Relaxed structures: TaB

Films of TaB with (001) faces were cut to different thicknesses. Each has the bulk's composition, and bare surfaces. The in-plane lattice was held at the bulk's, and all atoms relaxed.

The (001) surface of TaB (Fm-3m), 4.6 Å film, relaxed in PBE (VASP):
4
Lattice="3.2525 0 0 0 3.2525 0 0 0 15.3005" pbc="T T F"
B 0 0 6.362
Ta 1.626 1.626 6.617
Ta 0 0 8.683
B 1.626 1.626 8.939

The (001) surface of TaB (Fm-3m), 9.2 Å film, relaxed in PBE (VASP):
8
Lattice="3.2525 0 0 0 3.2525 0 0 0 19.9016" pbc="T T F"
B 0 0 6.356
Ta 1.626 1.626 6.613
Ta 0 0 8.811
B 1.626 1.626 8.822
B 0 0 11.079
Ta 1.626 1.626 11.091
Ta 0 0 13.289
B 1.626 1.626 13.545

The (001) surface of TaB (Fm-3m), 13.8 Å film, relaxed in PBE (VASP):
12
Lattice="3.2525 0 0 0 3.2525 0 0 0 24.5026" pbc="T T F"
B 0 0 6.367
Ta 1.626 1.626 6.601
Ta 0 0 8.814
B 1.626 1.626 8.811
B 0 0 11.081
Ta 1.626 1.626 11.115
Ta 0 0 13.388
B 1.626 1.626 13.422
B 0 0 15.692
Ta 1.626 1.626 15.688
Ta 0 0 17.901
B 1.626 1.626 18.136

The (001) surface of TaB (Fm-3m), 18.4 Å film, relaxed in PBE (VASP):
16
Lattice="3.2525 0 0 0 3.2525 0 0 0 29.1037" pbc="T T F"
B 0 0 6.369
Ta 1.626 1.626 6.597
Ta 0 0 8.811
B 1.626 1.626 8.809
B 0 0 11.085
Ta 1.626 1.626 11.11
Ta 0 0 13.394
B 1.626 1.626 13.409
B 0 0 15.695
Ta 1.626 1.626 15.709
Ta 0 0 17.994
B 1.626 1.626 18.018
B 0 0 20.294
Ta 1.626 1.626 20.293
Ta 0 0 22.507
B 1.626 1.626 22.735
